Relaxed structures: La2GeI2

The amount of Te in La2GeI2 was varied, by putting it in place of one I atom in cells of 35, 20 and 10 atoms. In each cell the atoms and the lattice relaxed.

La2GeI2 (R-3m), relaxed in rev-vdW-DF2 (VASP):
{"group": "R-3m", "cell": {"a": 4.455, "c": 32.366}, "sites": [["Ge", "3a", 0, 0, 0], ["I", "6c", 0, 0, 0.2179], ["La", "6c", 0, 0, 0.3852]]}

Te substituting for I in La2GeI2 (R-3m), 7.14% Te, spin-polarized, relaxed in rev-vdW-DF2 (VASP):
{"group": "R3", "cell": {"a": 11.758, "c": 32.391}, "sites": [["Ge", "3a", 0, 0, 0.1429], ["Ge", "9b", 0.047, 0.238, 0.8097], ["Ge", "9b", 0.1413, 0.7147, 0.1434], ["I", "3a", 0, 0, 0.9253], ["I", "9b", 0.0463, 0.2353, 0.027], ["I", "9b", 0.0481, 0.2378, 0.5918], ["I", "9b", 0.1429, 0.7115, 0.3603], ["I", "9b", 0.1442, 0.7146, 0.9256], ["La", "3a", 0, 0, 0.528], ["La", "3a", 0, 0, 0.7571], ["La", "9b", 0.047, 0.2344, 0.4217], ["La", "9b", 0.0484, 0.2385, 0.1954], ["La", "9b", 0.1417, 0.7133, 0.5287], ["La", "9b", 0.143, 0.7144, 0.7571], ["Te", "3a", 0, 0, 0.3643]]}

Te substituting for I in La2GeI2 (R-3m), 12.5% Te, spin-polarized, relaxed in rev-vdW-DF2 (VASP):
{"group": "R3m", "cell": {"a": 8.883, "c": 32.411}, "sites": [["Ge", "3a", 0, 0, 0.9997], ["Ge", "9b", 0.1675, 0.335, 0.3341], ["I", "3a", 0, 0, 0.7833], ["I", "9b", 0.0005, 0.5003, 0.7826], ["I", "9b", 0.0019, 0.5009, 0.2172], ["La", "3a", 0, 0, 0.3855], ["La", "3a", 0, 0, 0.6146], ["La", "9b", 0.002, 0.501, 0.3863], ["La", "9b", 0.17, 0.3399, 0.9452], ["Te", "3a", 0, 0, 0.2208]]}

Te substituting for I in La2GeI2 (R-3m), 25% Te, relaxed in rev-vdW-DF2 (VASP):
10
Lattice="2.2122 3.8317 0 -2.2122 3.8317 0 2.2122 -1.2772 21.6164" pbc="T T T"
Ge 2.212 3.832 0.007
La 0 2.554 1.96
Te 0 5.109 3.776
I 2.212 3.832 7.005
La 0 2.554 9.034
Ge 0 5.109 10.762
La 2.212 3.832 12.449
I 0 2.554 14.522
I 2.212 1.277 17.846
La 2.212 3.832 19.912
